Relaxed structures from a DFT study of interstitial Ti in As2Se3 (C2/m)

They can include metastable forms and reference structures, such as a clean host or a free molecule. Learned potentials proposed many of the starting structures, and made any amorphous part.

A periodic cell (As20Se30Ti, charge +4), relaxed in r2SCAN+rVV10:
51
Lattice="-0.8078 0 9.4708 6.8407 -9.333 0.0162 6.8407 9.333 0.0162" pbc="T T T"
Ti 6.842 -3.733 0.049
Se 5.097 -5.54 0.209
Se 5.095 -1.925 0.21
Se 5.131 5.6 0.246
Se 11.881 0.014 0.274
Se 5.04 1.855 0.258
As 2.619 -1.924 1.334
As 9.727 -3.731 1.389
As 9.584 0.128 1.369
As 2.742 1.74 1.355
As 9.462 3.794 1.354
Se 7.17 3.744 2.645
Se 7.168 7.455 2.646
Se 7.111 -7.501 2.678
Se 7.039 -3.734 2.699
Se 7.111 0.034 2.678
Se 3.463 -3.733 3.171
Se 3.466 0.008 3.162
Se 10.308 1.858 3.18
Se 10.293 -1.827 3.276
Se 3.453 3.692 3.262
As 8.039 -5.667 4.041
As 8.038 -1.801 4.04
As 1.218 -0.01 4.056
As 8.059 1.875 4.07
As 8.113 5.6 4.123
As 4.746 5.599 5.323
As 4.858 -5.652 5.446
As 4.858 -1.815 5.445
As 11.643 0.002 5.397
As 4.8 1.864 5.379
Se 2.593 -1.834 6.197
Se 9.434 3.701 6.214
Se 9.404 -3.733 6.297
Se 9.403 0.018 6.318
Se 2.561 1.848 6.301
Se 5.78 -7.504 6.783
Se 5.836 -3.732 6.818
Se 5.778 0.037 6.784
Se 5.703 3.736 6.797
Se 5.704 7.461 6.799
As 3.168 -3.735 8.043
As 10.271 -1.922 8.113
As 3.311 0.122 8.092
As 10.151 1.743 8.11
As 3.43 3.786 8.101
Se 1.008 0.011 9.188
Se 7.85 1.852 9.204
Se 7.763 5.598 9.205
Se 7.796 -5.541 9.268
Se 7.797 -1.926 9.27

A periodic cell (As20Se30Ti), relaxed in r2SCAN+rVV10:
51
Lattice="-0.8078 0 9.4708 6.8407 -9.333 0.0162 6.8407 9.333 0.0162" pbc="T T T"
Se 4.99 -5.603 0.229
Se 4.986 -1.857 0.232
Se 5.093 1.853 0.234
Se 11.938 0.011 0.258
Se 5.159 5.602 0.255
As 9.714 -3.73 0.983
As 2.68 -1.843 1.312
As 9.527 3.708 1.337
As 9.649 -0.092 1.467
As 2.808 1.964 1.46
Se 6.817 -3.731 2.535
Se 7.143 -7.43 2.764
Se 7.138 -0.035 2.767
Se 7.215 3.679 2.879
Se 7.21 7.515 2.883
Se 3.555 -3.735 3.242
Se 10.62 -1.793 3.192
Se 3.783 3.659 3.177
Se 3.585 0.031 3.276
Se 10.428 1.831 3.288
Ti 9.213 -3.733 3.568
As 7.253 -5.479 4.226
As 7.255 -1.987 4.23
As 1.339 0.013 4.191
As 8.182 1.847 4.201
As 8.223 5.601 4.264
As 4.727 -5.585 5.32
As 4.725 -1.881 5.323
As 11.549 0.044 5.309
As 4.695 1.817 5.285
As 5.161 5.597 5.527
Se 9.685 -3.732 6.097
Se 9.366 -0.066 6.329
Se 2.514 1.935 6.313
Se 2.377 -1.854 6.354
Se 9.222 3.716 6.379
Se 5.697 -7.41 6.712
Se 5.652 -3.733 6.748
Se 5.689 -0.056 6.713
Se 5.834 3.592 6.851
Se 5.838 7.605 6.856
As 3.246 -3.737 8.076
As 10.376 -1.723 8.119
As 3.246 -0.051 8.145
As 3.531 3.588 8.101
As 10.093 1.916 8.159
Se 7.928 -5.605 9.24
Se 7.928 -1.864 9.235
Se 0.983 0.019 9.291
Se 7.831 1.844 9.304
Se 7.791 5.595 9.362

A periodic cell (As20Se30Ti, charge -2), relaxed in r2SCAN+rVV10:
51
Lattice="-0.8078 0 9.4708 6.8407 -9.333 0.0162 6.8407 9.333 0.0162" pbc="T T T"
Se 5.167 5.599 0.144
Se 5.083 -5.615 0.192
Se 5.08 -1.853 0.189
Se 11.968 -0.039 0.207
Se 5.122 1.912 0.189
As 9.773 -3.73 1.235
As 2.75 -1.892 1.314
As 9.594 3.762 1.328
As 9.673 -0.09 1.367
As 2.837 1.956 1.351
Se 6.977 -3.736 2.633
Se 7.222 -7.459 2.829
Se 7.227 -0.01 2.826
Se 7.294 3.629 2.812
Se 7.293 7.567 2.811
Se 10.633 -1.889 3.228
Se 3.795 3.756 3.211
Se 3.575 -3.734 3.252
Se 3.701 -0.004 3.284
Se 10.539 1.867 3.297
As 8.152 5.599 4.141
As 1.486 0.006 4.212
As 8.329 1.863 4.234
As 7.302 -5.519 4.301
Ti 9.328 -3.734 4.319
As 7.302 -1.95 4.297
As 5.025 5.596 4.87
As 4.722 -5.663 5.272
As 4.722 -1.808 5.269
As 11.517 -0.066 5.277
As 4.676 1.929 5.26
Se 9.329 -0.054 6.268
Se 2.486 1.917 6.25
Se 2.329 -1.841 6.408
Se 9.168 3.706 6.422
Se 5.619 3.813 6.631
Se 5.617 7.383 6.63
Se 5.708 -7.453 6.675
Se 8.859 -3.731 6.657
Se 5.703 -0.013 6.673
Se 5.525 -3.734 6.758
As 3.281 -3.735 7.963
As 10.253 -1.867 8.044
As 3.409 3.737 8.018
As 3.355 -0.035 8.145
As 10.198 1.899 8.16
Se 7.898 -5.636 9.35
Se 7.893 -1.835 9.348
Se 1.048 0.031 9.313
Se 7.89 1.832 9.329
Se 7.753 5.6 9.4

A periodic cell (As20Se30Ti, charge -1, atomic moments summing to 0.7 μB), relaxed in r2SCAN+rVV10:
51
Lattice="-0.8078 0 9.4708 6.8407 -9.333 0.0162 6.8407 9.333 0.0162" pbc="T T T"
Se 5.074 -5.604 0.181
Se 5.07 -1.864 0.175
Se 11.921 -0.018 0.218
Se 5.082 1.89 0.2
Se 5.106 5.599 0.155
As 9.703 -3.73 1.197
As 2.752 -1.877 1.338
As 9.654 -0.082 1.386
As 2.816 1.948 1.37
As 9.597 3.747 1.353
Se 6.984 -3.733 2.714
Se 7.183 -7.441 2.81
Se 7.184 -0.028 2.81
Se 7.287 3.667 2.767
Se 7.285 7.53 2.763
Se 3.577 -3.735 3.195
Se 10.702 -1.824 3.176
Se 3.862 3.69 3.16
Se 3.645 -0.003 3.27
Se 10.486 1.867 3.285
Ti 9.506 -3.734 4.158
As 1.411 0.004 4.184
As 8.253 1.862 4.204
As 8.158 5.6 4.16
As 7.405 -5.536 4.32
As 7.409 -1.93 4.321
As 5.191 5.599 5.005
As 11.496 -0.022 5.286
As 4.655 1.884 5.27
As 4.73 -5.625 5.356
As 4.731 -1.845 5.354
Se 2.401 -1.846 6.338
Se 9.293 -0.054 6.279
Se 2.451 1.919 6.259
Se 9.24 3.711 6.349
Se 8.958 -3.733 6.53
Se 5.705 -7.459 6.706
Se 5.702 -0.009 6.708
Se 5.628 3.79 6.668
Se 5.626 7.407 6.669
Se 5.593 -3.733 6.802
As 10.183 -1.878 8.043
As 3.343 3.742 8.024
As 3.293 -3.736 8.066
As 3.306 -0.002 8.17
As 10.149 1.869 8.189
Se 7.858 -5.598 9.345
Se 7.854 -1.872 9.343
Se 1.023 0.03 9.286
Se 7.867 1.832 9.302
Se 7.801 5.6 9.38

A periodic cell (As20Se30Ti, charge +1, atomic moments summing to 0.6 μB), relaxed in r2SCAN+rVV10:
51
Lattice="-0.8078 0 9.4708 6.8407 -9.333 0.0162 6.8407 9.333 0.0162" pbc="T T T"
Se 5.075 -5.615 0.32
Se 5.039 -1.87 0.275
Se 11.943 0.03 0.303
Se 5.031 5.579 0.324
Se 5.039 1.89 0.354
As 9.564 -3.669 0.989
As 2.69 1.787 1.311
As 9.598 3.714 1.288
As 2.738 -1.927 1.37
As 9.668 0.001 1.439
Se 6.769 -3.51 2.581
Se 7.048 0.151 2.618
Se 7.149 7.394 2.711
Se 7.078 -7.556 2.759
Se 7.103 3.739 2.757
Se 10.643 -1.771 3.171
Se 3.473 0.015 3.212
Se 3.503 -3.715 3.271
Se 10.32 1.822 3.299
Se 3.459 3.624 3.346
Ti 9.053 -3.485 3.568
As 7.144 -1.772 4.145
As 1.205 -0.102 4.064
As 8.018 1.872 4.075
As 8.095 5.552 4.138
As 8.126 -6.024 4.346
As 4.728 -1.855 5.335
As 4.833 -5.578 5.399
As 11.638 0.027 5.352
As 4.8 1.837 5.492
As 5.035 5.57 5.499
Se 9.552 -3.676 6.145
Se 9.435 3.732 6.288
Se 9.441 -0.014 6.368
Se 2.55 1.824 6.384
Se 2.415 -1.868 6.477
Se 5.822 -7.434 6.739
Se 5.763 -3.657 6.705
Se 5.717 -0.055 6.814
Se 5.821 7.518 6.794
Se 5.836 3.675 6.901
As 3.348 -3.701 8.118
As 10.278 -1.706 8.07
As 3.277 -0.121 8.143
As 10.267 1.904 8.198
As 3.475 3.629 8.248
Se 7.909 -1.822 9.134
Se 7.886 -5.569 9.203
Se 7.935 1.876 9.231
Se 0.973 -0.016 9.253
Se 7.884 5.566 9.27

A periodic cell (As20Se30Ti, charge +1, atomic moments summing to 2 μB), relaxed in r2SCAN+rVV10:
51
Lattice="-0.8078 0 9.4708 6.8407 -9.333 0.0162 6.8407 9.333 0.0162" pbc="T T T"
Se 11.849 0.023 0.346
Se 5.008 1.846 0.325
Se 4.908 -5.623 0.383
Se 4.908 -1.842 0.38
As 9.359 -3.735 1.176
As 2.507 -1.93 1.287
As 2.697 1.758 1.342
As 9.349 3.798 1.309
As 9.539 0.111 1.363
Ti 4.837 5.598 2.536
Se 7.355 -3.734 2.714
Se 6.911 3.846 2.683
Se 6.91 7.357 2.677
Se 7.132 -7.419 2.911
Se 7.133 -0.046 2.918
Se 3.319 -3.732 3.101
Se 3.401 -0.09 3.12
Se 10.246 1.957 3.136
Se 10.433 -1.654 3.309
Se 3.588 3.515 3.287
As 7.905 5.603 4.04
As 8.191 -5.584 4.234
As 8.189 -1.884 4.234
As 1.315 0.181 4.287
As 8.166 1.684 4.316
As 11.661 0.18 5.37
As 4.815 1.685 5.352
As 4.963 5.597 5.45
As 4.975 -5.521 5.496
As 4.976 -1.944 5.496
Se 2.486 1.772 6.15
Se 9.538 -3.733 6.2
Se 9.327 0.095 6.162
Se 2.689 -1.923 6.285
Se 9.528 3.789 6.3
Se 5.759 3.487 6.69
Se 5.762 7.716 6.692
Se 5.805 -7.394 6.846
Se 5.804 -0.07 6.846
Se 5.901 -3.734 6.913
As 3.322 -3.733 8.213
As 10.287 -1.813 8.176
As 3.274 -0.104 8.19
As 10.117 1.972 8.21
As 3.444 3.68 8.152
Se 7.803 5.599 9.035
Se 0.943 0.013 9.131
Se 7.876 -5.541 9.221
Se 7.879 -1.928 9.223
Se 7.786 1.851 9.151
Se 4.504 5.599 9.479

A periodic cell (As20Se30Ti, charge +3, atomic moments summing to 0.8 μB), relaxed in r2SCAN+rVV10:
51
Lattice="-0.8078 0 9.4708 6.8407 -9.333 0.0162 6.8407 9.333 0.0162" pbc="T T T"
Se 5.069 -1.898 0.245
Se 5.104 5.604 0.248
Se 5.041 -5.578 0.252
Se 11.876 0.011 0.278
Se 5.034 1.861 0.261
As 2.725 1.756 1.347
As 9.695 -3.709 1.353
As 2.627 -1.922 1.352
As 9.566 0.107 1.357
As 9.471 3.779 1.381
Se 7.103 -7.501 2.678
Se 6.993 -3.728 2.715
Se 7.106 0.028 2.677
Se 7.136 3.741 2.695
Se 7.15 7.453 2.679
Se 3.461 -3.736 3.185
Se 3.465 0.009 3.164
Se 10.305 1.86 3.184
Se 3.437 3.711 3.247
Se 10.292 -1.84 3.271
As 8.024 -5.643 4.03
As 8.031 -1.822 4.041
As 1.221 -0.007 4.062
As 8.056 1.865 4.08
As 8.106 5.594 4.142
As 4.757 5.607 5.313
As 4.852 -5.643 5.433
As 4.861 -1.827 5.444
As 11.657 0.005 5.395
As 4.81 1.868 5.378
Se 2.605 -1.846 6.212
Se 9.432 3.709 6.223
Se 9.411 -3.731 6.287
Se 9.415 0.012 6.307
Se 2.573 1.851 6.293
Se 5.781 -7.496 6.785
Se 5.876 -3.739 6.772
Se 5.782 0.036 6.785
Se 5.723 3.744 6.776
Se 5.74 7.46 6.761
As 3.193 -3.757 8.097
As 10.264 -1.907 8.093
As 3.325 0.108 8.104
As 10.166 1.76 8.128
As 3.423 3.784 8.091
Se 7.819 -5.572 9.225
Se 7.847 -1.886 9.22
Se 1.014 0.006 9.189
Se 7.856 1.853 9.205
Se 7.784 5.595 9.213
Ti 6.046 -3.734 9.486

A periodic cell (As20Se30Ti, charge +3, atomic moments summing to 0.6 μB), relaxed in r2SCAN+rVV10:
51
Lattice="-0.8078 0 9.4708 6.8407 -9.333 0.0162 6.8407 9.333 0.0162" pbc="T T T"
Se 4.923 -1.837 0.132
Se 4.948 1.865 0.128
Se 5.019 -5.555 0.237
As 6.714 0.189 0.224
Se 5.036 5.56 0.196
Se 11.961 0.012 0.289
As 9.521 -3.768 1.209
As 2.615 -1.847 1.227
As 9.51 3.789 1.321
As 9.739 0.018 1.419
As 2.608 1.809 1.352
Se 7.086 -7.459 2.621
Se 7.044 3.753 2.65
Se 7.039 7.456 2.641
Se 7.073 -3.74 2.664
Se 7.04 0.021 2.789
Se 3.375 -0.026 3.13
Se 3.411 -3.691 3.179
Se 10.292 1.905 3.221
Se 10.321 -1.873 3.263
Se 3.445 3.68 3.253
As 1.137 -0.024 4.014
As 7.989 5.627 4.046
As 8.004 -5.615 4.059
As 8.091 -2.007 4.111
As 8.046 1.983 4.077
As 4.566 1.972 5.196
As 4.767 -5.57 5.35
As 4.647 -1.938 5.337
As 11.56 -0.043 5.299
As 4.779 5.615 5.309
Se 9.351 -3.681 6.278
Se 2.415 -1.817 6.289
Se 9.395 -0.004 6.329
Se 2.418 1.82 6.299
Se 9.367 3.696 6.276
Se 5.679 3.701 6.603
Se 5.7 -3.702 6.702
Se 5.549 -0.005 6.7
Se 5.745 7.47 6.687
Se 5.676 -7.472 6.765
Ti 3.264 -0.04 7.905
As 3.266 3.9 8.006
As 3.251 -3.887 8.1
As 10.248 -1.83 8.126
As 10.293 1.8 8.091
Se 1.044 0.03 9.123
Se 7.821 -5.562 9.155
Se 7.915 -1.908 9.205
Se 7.83 1.874 9.249
Se 7.785 5.548 9.159

A periodic cell (As20Se30Ti, charge +3, atomic moments summing to 0.8 μB), relaxed in r2SCAN+rVV10:
51
Lattice="-0.8078 0 9.4708 6.8407 -9.333 0.0162 6.8407 9.333 0.0162" pbc="T T T"
Se 4.961 -5.703 0.311
Se 4.944 -1.718 0.33
Se 5.068 5.613 0.302
As 7.121 -3.627 0.448
Se 11.946 0.014 0.384
Se 5.091 1.881 0.368
As 2.618 -1.907 1.324
As 9.476 3.793 1.318
As 2.766 1.726 1.444
As 9.623 0.177 1.493
Ti 9.547 -3.727 1.578
Se 7.102 3.781 2.719
Se 7.096 7.43 2.721
Se 7.216 -7.503 2.914
Se 7.278 -3.658 2.853
Se 7.227 0.066 2.908
Se 3.479 -3.717 3.082
Se 10.456 -1.89 3.223
Se 3.493 -0.089 3.164
Se 10.35 1.983 3.183
Se 3.604 3.802 3.22
As 1.257 -0.098 4.134
As 8.101 5.603 4.096
As 8.104 1.986 4.157
As 8.374 -5.902 4.439
As 8.377 -1.563 4.414
As 4.929 -1.834 5.444
As 11.748 0.061 5.382
As 4.915 1.85 5.358
As 4.851 5.587 5.403
As 4.948 -5.585 5.456
Se 9.433 0.055 6.133
Se 2.578 1.851 6.104
Se 9.491 -3.717 6.347
Se 2.671 -1.877 6.292
Se 9.522 3.784 6.302
Se 5.961 -3.704 6.713
Se 5.869 -7.457 6.83
Se 5.859 0.031 6.824
Se 5.776 3.689 6.807
Se 5.749 7.524 6.841
As 3.264 -3.73 8.04
As 10.357 -1.92 8.215
As 3.456 3.794 8.245
As 3.375 0.041 8.303
As 10.226 1.841 8.329
Se 7.863 5.609 9.078
Se 1.021 0.092 9.232
Se 7.896 -5.593 9.342
Se 7.862 -1.825 9.333
Se 7.876 1.805 9.251

A periodic cell (As20Se30Ti, charge +1, atomic moments summing to 0.7 μB), relaxed in r2SCAN+rVV10:
51
Lattice="-0.8078 0 9.4708 6.8407 -9.333 0.0162 6.8407 9.333 0.0162" pbc="T T T"
Se 5.151 -5.633 0.135
Se 5.086 -1.755 0.186
Se 5.071 5.535 0.225
Se 11.852 -0.008 0.338
Se 4.994 1.856 0.317
As 9.722 3.793 0.95
As 2.65 1.863 1.237
As 2.787 -1.82 1.345
As 9.519 -0.068 1.284
As 9.567 -3.792 1.386
Se 7.1 7.426 2.593
Se 7.036 -7.477 2.72
Se 7.238 -3.815 2.654
Se 7.082 -0.135 2.844
Se 7.097 3.601 2.887
Se 4.141 -3.424 2.983
Se 10.374 -1.906 3.147
Se 3.385 0.015 3.187
Se 3.499 3.695 3.157
Se 10.275 1.733 3.343
Ti 9.573 4.189 3.594
As 1.112 -0.041 3.987
As 8.116 -5.695 4.093
As 8.16 -2.015 4.1
As 7.495 5.592 4.241
As 8.074 1.541 4.338
As 4.781 -1.705 5.296
As 4.884 -5.498 5.376
As 11.662 -0.103 5.442
As 4.804 1.917 5.4
As 4.878 5.561 5.382
Se 2.535 1.878 6.19
Se 9.477 3.799 6.183
Se 2.546 -1.844 6.29
Se 9.371 -0.095 6.294
Se 9.386 -3.764 6.378
Se 5.818 -3.543 6.591
Se 5.77 0.093 6.787
Se 5.785 3.729 6.775
Se 5.754 7.383 6.799
Se 5.797 -7.756 6.877
As 3.449 -3.509 7.998
As 10.132 -2.033 8.148
As 3.334 0.077 8.143
As 3.316 3.736 8.136
As 10.387 1.726 8.16
Se 7.964 5.621 9.081
Se 7.828 -5.602 9.203
Se 7.827 -1.911 9.219
Se 0.998 -0.017 9.185
Se 7.88 1.941 9.259

A periodic cell (As20Se30Ti, charge +1, atomic moments summing to 0.6 μB), relaxed in r2SCAN+rVV10:
51
Lattice="-0.8078 0 9.4708 6.8407 -9.333 0.0162 6.8407 9.333 0.0162" pbc="T T T"
Se 5.066 1.879 0.066
Se 4.922 5.593 0.248
Se 4.92 -1.834 0.261
Se 4.799 -5.532 0.393
Se 11.642 -0.043 0.407
As 2.664 1.878 1.012
As 9.387 -3.743 1.19
As 2.548 -1.845 1.175
As 9.4 0.116 1.445
As 9.399 3.654 1.444
Se 7.176 -7.457 2.754
Se 7.018 -3.831 2.828
Se 7.016 7.586 2.83
Se 10.368 1.884 2.974
Se 6.84 0.203 3.075
Se 6.843 3.572 3.068
Se 3.275 -3.778 3.195
Se 10.125 -1.787 3.232
Se 3.548 -0.052 3.198
Se 3.552 3.801 3.196
As 8.12 -5.656 4.142
As 1.278 0.078 4.13
As 7.954 -1.976 4.204
As 7.945 5.727 4.199
Ti 4.677 1.873 4.313
As 8.082 1.886 4.408
As 4.743 5.854 5.336
As 4.781 -2.09 5.368
As 4.81 -5.686 5.477
As 11.637 0.117 5.482
Se 2.912 1.876 5.983
Se 9.337 -3.673 6.214
Se 2.518 -1.903 6.196
Se 9.355 0.036 6.308
As 6.245 1.883 6.285
Se 9.365 3.728 6.308
Se 5.717 -3.874 6.809
Se 5.703 7.625 6.779
Se 5.738 -7.458 6.895
Se 5.839 -0.53 6.945
Se 5.824 4.291 6.92
As 3.438 -0.049 7.993
As 3.45 3.8 7.983
As 3.194 -3.737 8.209
As 10.031 -1.841 8.226
As 9.974 1.875 8.19
Se 0.983 0.064 9.041
Se 7.821 -5.638 9.067
Se 7.712 -1.991 9.172
Se 7.718 1.87 9.196
Se 7.711 5.741 9.162

A periodic cell (As20Se30Ti, charge -2), relaxed in r2SCAN+rVV10:
51
Lattice="-0.8078 0 9.4708 6.8407 -9.333 0.0162 6.8407 9.333 0.0162" pbc="T T T"
Se 5.159 1.849 0.023
Se 4.919 -5.474 0.382
Se 5.147 5.629 0.406
Se 11.963 0.125 0.497
As 2.795 -1.749 0.956
As 2.854 1.996 1.046
As 9.652 -3.7 1.093
Ti 9.473 3.843 1.415
As 9.856 0.135 1.677
Se 6.709 -0.854 2.223
Se 7.189 4.19 2.482
Se 7.151 7.76 2.737
Se 7.173 -7.33 2.753
As 6.526 1.561 2.771
Se 7.124 -3.82 2.906
Se 3.482 -3.729 3.122
As 10.268 2.003 3.249
Se 3.639 3.781 3.197
Se 10.317 -1.754 3.274
Se 3.553 0.023 3.31
As 8.081 5.836 3.993
As 8.219 -5.571 4.15
As 7.994 -1.675 4.053
As 1.213 0.192 4.117
Se 8.251 1.305 4.395
As 4.692 1.811 4.623
As 4.878 -1.887 5.279
As 4.76 -5.624 5.376
As 5.182 5.75 5.415
As 11.669 0.096 5.472
Se 2.6 -1.863 6.146
Se 9.719 -3.595 6.198
Se 9.378 3.692 6.297
Se 2.391 1.975 6.361
Se 5.775 0.025 6.5
Se 9.558 -0.041 6.617
Se 5.868 3.775 6.614
Se 5.746 -7.38 6.808
Se 5.753 -3.737 6.755
Se 6.045 7.605 6.817
As 3.565 3.713 7.733
As 3.449 0.163 7.786
As 3.322 -3.705 7.961
As 10.399 -1.853 8.284
As 10.133 1.984 8.324
Se 8.078 -1.949 9.036
Se 1.088 0.102 9.033
Se 7.965 -5.561 9.13
Se 7.856 5.699 9.172
Se 7.844 2.067 9.325
Se 4.25 -1.895 9.464

A periodic cell (As20Se30Ti, charge +4), relaxed in r2SCAN+rVV10:
51
Lattice="-0.8078 0 9.4708 6.8407 -9.333 0.0162 6.8407 9.333 0.0162" pbc="T T T"
As 7.099 -3.713 0.227
Se 4.926 -5.685 0.306
Se 4.934 -1.744 0.306
Se 5.044 5.618 0.3
Se 11.936 0.048 0.373
Se 5.091 1.853 0.353
As 2.609 -1.923 1.321
As 9.437 3.815 1.33
As 9.64 0.247 1.499
As 2.796 1.653 1.484
Ti 9.621 -3.711 1.621
Se 7.094 3.787 2.74
Se 7.097 7.444 2.742
Se 7.368 -3.712 2.77
Se 7.219 -7.483 2.91
Se 7.222 0.046 2.91
Se 3.485 -3.72 3.067
Se 10.518 -1.892 3.215
Se 3.495 -0.09 3.172
Se 10.334 1.991 3.186
Se 3.671 3.799 3.2
As 1.239 -0.081 4.145
As 8.127 5.615 4.127
As 8.078 1.978 4.16
As 8.387 -5.835 4.354
As 8.391 -1.601 4.355
As 11.741 0.047 5.409
As 4.896 1.855 5.391
As 4.876 5.616 5.412
As 4.96 -5.597 5.491
As 4.953 -1.835 5.487
Se 9.419 0 6.148
Se 2.572 1.903 6.132
Se 9.513 -3.714 6.348
Se 2.674 -1.879 6.256
Se 9.521 3.778 6.272
Se 6.001 -3.715 6.75
Se 5.849 -7.457 6.878
Se 5.847 0.025 6.872
Se 5.75 3.697 6.862
Se 5.752 7.535 6.862
As 3.209 -3.721 8.035
As 10.306 -1.908 8.193
As 3.46 3.808 8.181
As 3.367 0.051 8.304
As 10.211 1.846 8.323
Se 7.824 5.616 9.082
Se 1.011 0.096 9.257
Se 7.847 1.803 9.272
Se 7.874 -5.544 9.376
Se 7.876 -1.888 9.367

A periodic cell (As20Se30Ti, charge +2), relaxed in r2SCAN+rVV10:
51
Lattice="-0.8078 0 9.4708 6.8407 -9.333 0.0162 6.8407 9.333 0.0162" pbc="T T T"
Se 5.095 -5.644 0.234
Se 4.943 -1.629 0.179
Se 5.091 1.844 0.334
Se 11.928 -0.052 0.376
Se 4.939 5.608 0.362
As 6.941 -3.409 0.837
As 2.653 -1.871 1.256
As 9.608 3.811 1.304
As 2.765 1.755 1.369
Ti 9.361 -3.855 1.546
As 9.602 0.091 1.502
Se 7.202 3.751 2.674
Se 7.106 7.422 2.659
Se 7.213 -7.487 2.86
Se 7.257 0.07 2.965
Se 3.504 -3.695 3.086
Se 7.243 -3.61 3.124
Se 10.396 -1.904 3.201
Se 3.498 -0.091 3.16
Se 10.449 1.953 3.249
Se 3.613 3.777 3.151
As 8.112 5.612 4.036
As 1.253 -0.095 4.061
As 8.2 2.003 4.171
As 8.418 -5.904 4.401
As 8.382 -1.592 4.497
As 4.918 1.876 5.337
As 4.934 -5.571 5.442
As 11.703 0.086 5.357
As 4.871 5.565 5.429
As 4.924 -1.818 5.453
Se 2.577 1.859 6.096
Se 9.448 0.102 6.21
Se 9.494 -3.751 6.308
Se 2.657 -1.874 6.273
Se 9.527 3.786 6.313
Se 5.908 -7.461 6.749
Se 5.881 3.683 6.713
Se 5.908 -3.683 6.796
Se 5.792 0.067 6.84
Se 5.692 7.502 6.894
As 3.343 -3.731 8.043
As 3.235 0.062 8.147
As 10.35 -1.96 8.206
As 10.247 1.823 8.323
As 3.448 3.717 8.317
Se 7.902 5.567 9.116
Se 0.932 0.068 9.22
Se 7.935 1.828 9.235
Se 7.975 -5.639 9.273
Se 7.797 -1.835 9.45

A periodic cell (As20Se30Ti, charge +2, atomic moments summing to 1.3 μB), relaxed in r2SCAN+rVV10:
51
Lattice="-0.8078 0 9.4708 6.8407 -9.333 0.0162 6.8407 9.333 0.0162" pbc="T T T"
Se 5.158 -5.716 0.208
Se 5.157 -1.707 0.204
Se 11.899 -0.035 0.374
Se 5.058 1.938 0.352
Se 4.811 5.617 0.427
As 6.519 -3.709 1.069
As 2.789 -1.882 1.269
As 9.625 3.781 1.285
As 9.59 0.068 1.44
As 2.746 1.831 1.426
Ti 9.175 -3.717 1.459
Se 7.199 3.786 2.585
Se 7.203 7.446 2.591
Se 7.199 -7.498 2.902
Se 7.197 0.061 2.904
Se 10.318 -1.922 3.133
Se 3.474 3.825 3.121
Se 3.537 -3.719 3.151
Se 3.552 -0.022 3.164
Se 10.387 1.918 3.172
Se 7.24 -3.715 3.26
As 8.126 5.615 4.005
As 1.302 -0.094 4.06
As 8.135 1.992 4.069
As 8.364 -5.897 4.49
As 8.371 -1.536 4.493
As 4.963 -1.81 5.448
As 11.795 -0.016 5.407
As 4.945 1.917 5.388
As 4.975 -5.621 5.455
As 4.939 5.618 5.454
Se 9.473 0.072 6.222
Se 2.624 1.831 6.204
Se 9.513 -3.711 6.276
Se 2.706 -1.862 6.298
Se 9.555 3.76 6.318
Se 5.907 -7.523 6.801
Se 5.93 -3.714 6.775
Se 5.896 0.09 6.797
Se 5.861 3.74 6.81
Se 5.869 7.493 6.808
As 3.363 -3.72 7.982
As 3.345 0.133 8.198
As 10.192 1.768 8.219
As 10.184 -1.901 8.319
As 3.344 3.798 8.307
Se 7.955 5.617 9.119
Se 7.865 -1.835 9.249
Se 1.066 0.015 9.197
Se 7.91 1.886 9.208
Se 7.861 -5.609 9.26

A periodic cell (As20Se30Ti, charge +1, atomic moments summing to 0.8 μB), relaxed in r2SCAN+rVV10:
51
Lattice="-0.8078 0 9.4708 6.8407 -9.333 0.0162 6.8407 9.333 0.0162" pbc="T T T"
Se 5.063 -5.625 0.314
Se 5.062 -1.791 0.31
Se 11.938 0.021 0.395
Se 5.083 1.874 0.383
Se 4.925 5.614 0.394
As 2.713 -1.914 1.331
As 9.563 3.809 1.33
Ti 9.36 -3.708 1.511
As 9.633 0.16 1.489
As 2.775 1.752 1.463
Se 7.187 3.762 2.787
Se 7.183 7.458 2.779
Se 7.189 -7.464 2.858
Se 7.198 0.029 2.856
Se 7.25 -3.716 2.964
Se 3.538 -3.717 3.174
Se 10.354 -1.899 3.193
Se 3.57 -0.031 3.24
Se 3.498 3.801 3.18
Se 10.426 1.931 3.263
As 1.311 -0.019 4.161
As 8.162 1.913 4.178
As 8.171 5.612 4.16
As 8.212 -5.721 4.316
As 8.22 -1.723 4.303
As 4.862 -5.744 5.336
As 4.859 -1.702 5.351
As 11.718 -0.017 5.445
As 4.862 1.911 5.43
As 4.863 5.604 5.471
Se 2.644 -1.835 6.295
Se 9.471 0.005 6.305
Se 2.609 1.894 6.284
Se 9.495 3.733 6.308
Se 9.474 -3.718 6.366
Se 5.808 -3.714 6.685
Se 5.854 -7.49 6.785
Se 5.845 0.058 6.79
Se 5.803 3.748 6.862
Se 5.815 7.466 6.863
As 3.353 -3.717 8.05
As 10.308 -1.898 8.238
As 3.378 0.056 8.235
As 10.241 1.847 8.258
As 3.434 3.788 8.251
Se 1.055 0.023 9.24
Se 7.881 5.614 9.211
Se 7.898 -5.685 9.306
Se 7.918 -1.723 9.289
Se 7.911 1.874 9.251
As 6.418 -3.661 9.368
